Computed properties of TaTiNb2Zn12 (I4/mmm)

TaTiNb2Zn12 was modelled from HfNbZn6 (P4/mmm) by replacing Hf by Ta, then replacing 50% of the Ta by Ti in an ordered pattern.

Method
r2SCAN: meta-GGA DFT (our DFT code), gave the structure
HSE06: hybrid DFT (our DFT code), at the r2SCAN geometry
PBEsol: plane-wave DFT (our DFT code), relaxed for itself

Computing times, on virtual CPUs of a shared AMD EPYC server
Method | k-points | One run
r2SCAN (our DFT code) | 6×6×6 | 68 s on 1 CPU
r2SCAN (VASP) | 6×6×6 | not given
PBEsol (our DFT code) | 6×6×6 | 62 s on 1 CPU
r2SCAN+rVV10 (our DFT code) | 6×6×6 | 57 s on 1 CPU
HSE06 (our DFT code) | 6×6×6 | 54 s on 12 CPUs
HSEsol (our DFT code) | 6×6×6 | 48 s on 12 CPUs
One run is the wall time to compute the 16-atom cell from scratch, at fixed geometry with those k-points, plus any analysis of its bands, orbitals and charges, which differs between methods.

HSE06 tends to make a metal's bands too wide and its moments too large, so a GGA is often nearer to measurement. The density of states is a broadened average over interpolated bands, and can be 20% or more from the value at the Fermi level itself.

Structure
data_TaTiNb2Zn12
_symmetry_space_group_name_H-M 'I4/mmm'
_symmetry_Int_Tables_number 139
_cell_length_a 5.508
_cell_length_b 5.508
_cell_length_c 15.554
_cell_angle_alpha 90
_cell_angle_beta 90
_cell_angle_gamma 90
loop_
_atom_site_label
_atom_site_fract_x
_atom_site_fract_y
_atom_site_fract_z
Zn1 0 0.5 0
Zn2 0 0.5 0.25
Zn3 0.2499 0.2499 0.1245
Nb1 0 0 0.2487
Ti1 0 0 0
Ta1 0 0 0.5

Stability
At 0 K, PBEsol finds no imaginary vibration at the zone centre. Its r2SCAN energy of mixing from TaNbZn6 and TiNbZn6 in the P4/mmm structure is −4 meV/atom.

Properties
Property | Method and value
Formation energy (eV/atom) | r2SCAN gives −0.181, PBEsol gives −0.165
Volume per atom (Å³) | r2SCAN gives 14.74, PBEsol gives 14.49
Bulk modulus (GPa) | PBEsol gives 135
Density of states within 0.4 eV of E_F (states/eV per atom) | r2SCAN gives 0.42, HSE06 gives 0.35, PBEsol gives 0.44
Shear modulus (GPa) | PBEsol gives 75
Debye temperature from elasticity (K) | PBEsol gives 401

It has no band gap in r2SCAN. It has none in HSE06 or HSEsol either. The machine-learned potential SevenNet-0 disagrees on the shear modulus, giving 31 GPa.